Relaxed structures: LiTaIrAl

Biaxial strain was applied to LiTaIrAl in the (001) plane. Positive strain is tensile. The atoms and the rest of the lattice relaxed, so that the only stress is the imposed one.

LiTaIrAl (F-43m), relaxed in r2SCAN+D3(BJ) (our DFT code):
{"group": "F-43m", "cell": {"a": 6.099}, "sites": [["Al", "4d", 0.25, 0.25, 0.75], ["Ir", "4b", 0, 0, 0.5], ["Li", "4a", 0, 0, 0], ["Ta", "4c", 0.25, 0.25, 0.25]]}

LiTaIrAl (F-43m), +1.5% biaxial strain in the (001) plane, relaxed in r2SCAN (our DFT code):
{"group": "I-4m2", "cell": {"a": 4.398, "c": 6.038}, "sites": [["Al", "2c", 0, 0.5, 0.25], ["Ir", "2b", 0, 0, 0.5], ["Li", "2a", 0, 0, 0], ["Ta", "2d", 0, 0.5, 0.75]]}

LiTaIrAl (F-43m), +1.5% biaxial strain in the (001) plane, relaxed in PBEsol (VASP):
{"group": "I-4m2", "cell": {"a": 4.383, "c": 6.016}, "sites": [["Al", "2c", 0, 0.5, 0.25], ["Ir", "2b", 0, 0, 0.5], ["Li", "2a", 0, 0, 0], ["Ta", "2d", 0, 0.5, 0.75]]}

LiTaIrAl (F-43m), +1.5% biaxial strain in the (001) plane, relaxed in r2SCAN+D3(BJ) (our DFT code):
{"group": "I-4m2", "cell": {"a": 4.378, "c": 6.01}, "sites": [["Al", "2c", 0, 0.5, 0.25], ["Ir", "2b", 0, 0, 0.5], ["Li", "2a", 0, 0, 0], ["Ta", "2d", 0, 0.5, 0.75]]}

LiTaIrAl (F-43m), +3% biaxial strain in the (001) plane, relaxed in r2SCAN (our DFT code):
{"group": "I-4m2", "cell": {"a": 4.463, "c": 5.957}, "sites": [["Al", "2c", 0, 0.5, 0.25], ["Ir", "2b", 0, 0, 0.5], ["Li", "2a", 0, 0, 0], ["Ta", "2d", 0, 0.5, 0.75]]}

LiTaIrAl (F-43m), +3% biaxial strain in the (001) plane, relaxed in PBEsol (VASP):
{"group": "I-4m2", "cell": {"a": 4.448, "c": 5.933}, "sites": [["Al", "2d", 0, 0.5, 0.75], ["Ir", "2b", 0, 0, 0.5], ["Li", "2a", 0, 0, 0], ["Ta", "2c", 0, 0.5, 0.25]]}

LiTaIrAl (F-43m), +3% biaxial strain in the (001) plane, relaxed in r2SCAN+D3(BJ) (our DFT code):
{"group": "I-4m2", "cell": {"a": 4.442, "c": 5.929}, "sites": [["Al", "2c", 0, 0.5, 0.25], ["Ir", "2b", 0, 0, 0.5], ["Li", "2a", 0, 0, 0], ["Ta", "2d", 0, 0.5, 0.75]]}

LiTaIrAl (F-43m), +4.5% biaxial strain in the (001) plane, relaxed in r2SCAN (our DFT code):
{"group": "I-4m2", "cell": {"a": 4.528, "c": 5.883}, "sites": [["Al", "2c", 0, 0.5, 0.25], ["Ir", "2b", 0, 0, 0.5], ["Li", "2a", 0, 0, 0], ["Ta", "2d", 0, 0.5, 0.75]]}

LiTaIrAl (F-43m), +4.5% biaxial strain in the (001) plane, relaxed in PBEsol (VASP):
{"group": "I-4m2", "cell": {"a": 4.513, "c": 5.857}, "sites": [["Al", "2c", 0, 0.5, 0.25], ["Ir", "2b", 0, 0, 0.5], ["Li", "2a", 0, 0, 0], ["Ta", "2d", 0, 0.5, 0.75]]}

LiTaIrAl (F-43m), +4.5% biaxial strain in the (001) plane, relaxed in LDA (our DFT code):
{"group": "I-4m2", "cell": {"a": 4.479, "c": 5.809}, "sites": [["Al", "2c", 0, 0.5, 0.25], ["Ir", "2b", 0, 0, 0.5], ["Li", "2a", 0, 0, 0], ["Ta", "2d", 0, 0.5, 0.75]]}

LiTaIrAl (F-43m), +4.5% biaxial strain in the (001) plane, relaxed in r2SCAN+D3(BJ) (our DFT code):
{"group": "I-4m2", "cell": {"a": 4.507, "c": 5.855}, "sites": [["Al", "2d", 0, 0.5, 0.75], ["Ir", "2b", 0, 0, 0.5], ["Li", "2a", 0, 0, 0], ["Ta", "2c", 0, 0.5, 0.25]]}

LiTaIrAl (F-43m), +4.5% biaxial strain in the (001) plane, other dimensions held, relaxed in r2SCAN (our DFT code):
{"group": "I-4m2", "cell": {"a": 4.528, "c": 6.128}, "sites": [["Al", "2c", 0, 0.5, 0.25], ["Ir", "2b", 0, 0, 0.5], ["Li", "2a", 0, 0, 0], ["Ta", "2d", 0, 0.5, 0.75]]}

LiTaIrAl (F-43m), +4.5% biaxial strain in the (001) plane, other dimensions held, relaxed in PBEsol (VASP):
{"group": "I-4m2", "cell": {"a": 4.513, "c": 6.107}, "sites": [["Al", "2c", 0, 0.5, 0.25], ["Ir", "2b", 0, 0, 0.5], ["Li", "2a", 0, 0, 0], ["Ta", "2d", 0, 0.5, 0.75]]}

LiTaIrAl (F-43m), +4.5% biaxial strain in the (001) plane, other dimensions held, relaxed in r2SCAN+D3(BJ) (our DFT code):
{"group": "I-4m2", "cell": {"a": 4.507, "c": 6.099}, "sites": [["Al", "2d", 0, 0.5, 0.75], ["Ir", "2b", 0, 0, 0.5], ["Li", "2a", 0, 0, 0], ["Ta", "2c", 0, 0.5, 0.25]]}
